Relaxed structures: CdSnS2

In CdSnS2, every Cd atom was replaced by Zn, Hg or Pb. Each began in the structure of CdSnS2, and the atoms and the lattice relaxed within its symmetry.

PbSnS2 (R3m), unstable to distortion according to a learned potential, relaxed in rev-vdW-DF2 (Quantum ESPRESSO):
{"group": "R3m", "cell": {"a": 3.828, "c": 29.886}, "sites": [["Pb", "3a", 0, 0, 0.0138], ["S", "3a", 0, 0, 0.1584], ["S", "3a", 0, 0, 0.3975], ["Sn", "3a", 0, 0, 0.8725]]}

PbSnS2 (R3m), held on the lattice of CdSnS2, relaxed in rev-vdW-DF2 (Quantum ESPRESSO):
{"group": "R3m", "cell": {"a": 4.072, "c": 23.253}, "sites": [["Pb", "3a", 0, 0, 0.9877], ["S", "3a", 0, 0, 0.5989], ["S", "3a", 0, 0, 0.8447], ["Sn", "3a", 0, 0, 0.1265]]}
